Trigonal FeCo3Ni8O16 from first principles

The starting structure is that of Mg3FeCr8O16 (R3m), with Cr replaced by Ni, and Mg replaced by Co.

Method
VASP relaxed the atoms and the lattice in PBE+U, with PBE PAW potentials (O, Fe_pv, Co, Ni_pv), a 520 eV cutoff, Gaussian smearing of 0.05 eV, U = 5.3 eV on Fe d, U = 3.32 eV on Co d, U = 6.2 eV on Ni d and 5×5×5 k-points along the computed cell's own vectors. r2SCAN was run once at that geometry, with no U, from the same starting spins. The spins are collinear and spin–orbit coupling is left out, so no moment has an orbital part. An atom's moment is the part within a sphere round it, so the atoms' moments needn't add up to the cell's. In a test, such moments on V to Ni lay typically 0.2 to 0.4 μB from measured ordered moments. In a test, a search of spin orders like the one below ended with antiparallel spins for three in four known antiferromagnets, and with parallel ones for seven in eight ferromagnets.

Computing times, on virtual CPUs of a shared server
Method | k-points | Work | Runs | Total CPU time
PBE+U (VASP) | 5×5×5 | 1 cell of 28 atoms, relaxed | 30 | 67 h
r2SCAN (VASP) | 5×5×5 | 1 cell of 28 atoms, fixed geometry | 1 | 2.7 h
A total includes any relaxation, mostly from another method's geometry, and further runs for band edges, spin states, other properties or references, whose cells and meshes can differ.

In a metal, r2SCAN tends to overstate moments. The PBE+U formation energy is against the pure elements, each relaxed by the same method but with no U on Fe, Co or Ni. It includes the fitted corrections of Wang et al. (2021) that the Materials Project uses: −0.687 eV for each O, −2.256 eV for each Fe, −1.638 eV for each Co and −2.541 eV for each Ni. In a test on known compounds, such values lay typically 0.05 eV per atom from measured enthalpies, and over 0.18 in one case of ten. It doesn't show whether the crystal is stable against other compounds.

Structure
The crystal is trigonal (R3m). Its 28-atom cell in fractional coordinates:
a, b, c = 5.863, 5.863, 10.15 Å; α, β, γ = 90°, 106.79°, 120°
O 0.7506 0.8753 0.6259
O 0.7593 0.3796 0.1389
O 0.7553 0.6413 0.8692
O 0.7539 0.1325 0.3753
O 0.7553 0.114 0.8692
O 0.7539 0.6214 0.3753
O 0.2279 0.114 0.8692
O 0.2428 0.6214 0.3753
O 0.2478 0.6239 0.8718
O 0.2471 0.1236 0.3707
O 0.247 0.8677 0.6263
O 0.2475 0.3686 0.1265
O 0.247 0.3793 0.6263
O 0.2475 0.8789 0.1265
O 0.7587 0.3793 0.6263
O 0.7578 0.8789 0.1265
Fe 0.6255 0.3127 0.9382
Co 0.6247 0.8123 0.437
Co 0.3751 0.1876 0.5627
Co 0.3751 0.6876 0.0627
Ni 0.9988 0.9994 0.9983
Ni 0 0.5 0.5
Ni 0.9991 0.2486 0.7496
Ni 0.0006 0.7501 0.251
Ni 0.9991 0.7505 0.7496
Ni 0.0006 0.2504 0.251
Ni 0.501 0.7505 0.7496
Ni 0.5009 0.2504 0.251

Spin moments in μB, in the same order of atoms:
PBE+U: 0.28 0.11 0.12 0.25 0.12 0.25 0.12 0.25 0.27 0.27 0.28 0.27 0.28 0.27 0.28 0.27 4.19 3.06 3.06 3.06 −1.62 −1.61 −1.60 −1.62 −1.60 −1.62 −1.60 −1.62
r2SCAN: 0.18 0.04 0.05 0.16 0.05 0.16 0.05 0.16 0.16 0.20 0.19 0.18 0.19 0.18 0.19 0.18 3.90 2.92 2.93 2.94 −1.33 −1.30 −1.29 −1.32 −1.29 −1.32 −1.29 −1.32

Results
Property | Method and value
Net spin moment of the 28-atom cell | PBE+U gives 5.00 μB, r2SCAN gives 4.99 μB
Formation energy | PBE+U gives −1.236 eV/atom
Volume | PBE+U gives 10.17 Å³ per atom

In PBE+U the state given has antiparallel spins that don't cancel, and no gap or one of under 0.1 eV. Its spins started with sizes of 5 μB on Fe, 0.6 μB on Co and 1 μB on Ni. The crystal was first relaxed from a start with parallel spins, and two other patterns of signs were then tried at that geometry. The lower lay 107 meV per atom of Co, Fe or Ni below the first state, so it was relaxed in its turn and is the one given. The first had parallel spins, with a net moment of 23.00 μB for this cell. An order that wasn't tried may lie lower. The relaxation kept the symmetry of the atoms and their starting spins. Any distortions of under 0.02 Å were then averaged out.